Computed properties of CsAu3O2 (P-3m1)

CsAu3O2 was derived from CsAu3S2 (P-3m1) by replacing S by O.

How was it computed?
The geometry is from PBEsol (VASP, 520 eV cutoff) under symmetry constraints. Single-point runs followed with the hybrid HSE06@PBE (GPAW). Values from the machine-learned potential MACE-MPA-0 and r2SCAN (VASP) follow a separate relaxation.

Computing times, on virtual CPUs of a shared server
Method | k-points | One run
PBEsol (VASP) | 5×5×5 | not given
r2SCAN (VASP) | 5×5×5 | not given
HSE06@PBE (GPAW) | 3×3×3 | 1.8 min on 2 CPUs
MACE-MPA-0 | n/a | under 1 s on 1 CPU
One run is the wall time to compute the 6-atom cell from scratch, at fixed geometry with those k-points, plus any analysis of its bands, orbitals and charges, which differs between methods.

The HSE06@PBE k-mesh misses a band edge, which was reached by a step of 0.11 eV along the PBEsol bands. In PBEsol, the conduction edge lies off the points of symmetry and was only roughly located, which at times puts the electron mass 10% or more off.

Where are the atoms?
The crystal is trigonal (P-3m1). Its primitive cell in POSCAR format:
CsAu3O2
1.0
5.9273 0 0
-2.9636 5.1332 0
0 0 5.0101
O Cs Au
2 1 3
Direct
0.3333 0.6667 0.783
0.6667 0.3333 0.217
0 0 0.5
0 0.5 0
0.5 0 0
0.5 0.5 0

What does the calculation predict?
Property | Method and value
Band gap (eV) | PBEsol gives 1.67, HSE06@PBE gives 2.62, r2SCAN gives 2.21
Formation energy (eV/atom) | PBEsol gives −0.391, MACE-MPA-0 gives −0.490
Volume per atom (Å³) | PBEsol gives 25.41, MACE-MPA-0 gives 29.10, r2SCAN gives 26.09
Bulk modulus (GPa) | PBEsol gives 12
Harmonic-mean electron mass (m_e) | PBEsol gives 0.781, r2SCAN gives 1.023
Harmonic-mean hole mass (m_e) | PBEsol gives 0.47, r2SCAN gives 0.59
Mean electronic permittivity | PBEsol gives 5.12
Shear modulus (GPa) | PBEsol gives 4

In PBEsol the gap is indirect; the valence edge is mainly Au d; the conduction edge is mainly Au d and O p. PBE in the program Quantum ESPRESSO disagrees on the harmonic-mean electron mass, giving 1.303 m_e.

What is known of its stability?
At 0 K, PBEsol finds no imaginary vibration at the zone centre, though MACE-MPA-0 finds almost no stiffness against one strain.